Relaxed structures: Cu6InAuS4

Biaxial strain was applied to Cu6InAuS4 in the (10-10) plane. Positive strain is tensile. Indices refer to the conventional cell of the ordered crystal (R-3). The atoms and the rest of the lattice relaxed, so that the only stress is the imposed one.

Cu6InAuS4 (R-3), relaxed in PBEsol (GPAW):
{"group": "R-3", "cell": {"a": 5.726, "c": 20.313}, "sites": [["Au", "3a", 0, 0, 0], ["Cu", "18f", 0.004, 0.2575, 0.7392], ["In", "3b", 0, 0, 0.5], ["S", "6c", 0, 0, 0.1202], ["S", "6c", 0, 0, 0.3558]]}

Cu6InAuS4 (R-3), -0.5% biaxial strain in the (10-10) plane, relaxed in PBEsol (GPAW) (doubtful: the cells may differ in a second way, such as a distortion that only some of them made, so their differences needn't come from the stated change):
{"group": "P-1", "cell": {"a": 5.697, "b": 5.697, "c": 7.381, "alpha": 110.77, "beta": 90.51, "gamma": 118.82}, "sites": [["Au", "1a", 0, 0, 0], ["Cu", "2i", 0.021, 0.2788, 0.7792], ["Cu", "2i", 0.2642, 0.7902, 0.7799], ["Cu", "2i", 0.4714, 0.461, 0.2156], ["In", "1f", 0.5, 0, 0.5], ["S", "2i", 0.1186, 0.2255, 0.3635], ["S", "2i", 0.3503, 0.7093, 0.0669]]}

Cu6InAuS4 (R-3), -1% biaxial strain in the (10-10) plane, relaxed in PBEsol (GPAW) (doubtful: the cells may differ in a second way, such as a distortion that only some of them made, so their differences needn't come from the stated change):
{"group": "P-1", "cell": {"a": 5.668, "b": 5.71, "c": 7.342, "alpha": 110.8, "beta": 90.55, "gamma": 118.49}, "sites": [["Au", "1a", 0, 0, 0], ["Cu", "2i", 0.024, 0.2794, 0.7781], ["Cu", "2i", 0.2652, 0.7894, 0.7787], ["Cu", "2i", 0.4683, 0.4613, 0.2173], ["In", "1f", 0.5, 0, 0.5], ["S", "2i", 0.1177, 0.2245, 0.3662], ["S", "2i", 0.3503, 0.7097, 0.0665]]}

Cu6InAuS4 (R-3), -1.5% biaxial strain in the (10-10) plane, relaxed in PBEsol (GPAW) (doubtful: the cells may differ in a second way, such as a distortion that only some of them made, so their differences needn't come from the stated change):
{"group": "P-1", "cell": {"a": 5.64, "b": 5.723, "c": 7.299, "alpha": 110.78, "beta": 90.61, "gamma": 118.13}, "sites": [["Au", "1a", 0, 0, 0], ["Cu", "2i", 0.0272, 0.2799, 0.7764], ["Cu", "2i", 0.2662, 0.7888, 0.7775], ["Cu", "2i", 0.4649, 0.4612, 0.2189], ["In", "1f", 0.5, 0, 0.5], ["S", "2i", 0.1171, 0.2239, 0.3693], ["S", "2i", 0.3497, 0.7097, 0.0661]]}

Cu6InAuS4 (R-3), -1.5% biaxial strain in the (10-10) plane, other dimensions held, relaxed in PBEsol (GPAW):
{"group": "P-1", "cell": {"a": 5.639, "b": 5.704, "c": 7.428, "alpha": 67.6, "beta": 67.69, "gamma": 60.37}, "sites": [["Au", "1a", 0, 0, 0], ["Cu", "2i", 0.0011, 0.7452, 0.7752], ["Cu", "2i", 0.2525, 0.5169, 0.221], ["Cu", "2i", 0.4868, 0.9927, 0.7763], ["In", "1h", 0.5, 0.5, 0.5], ["S", "2i", 0.1232, 0.1275, 0.6288], ["S", "2i", 0.3559, 0.3533, 0.9335]]}
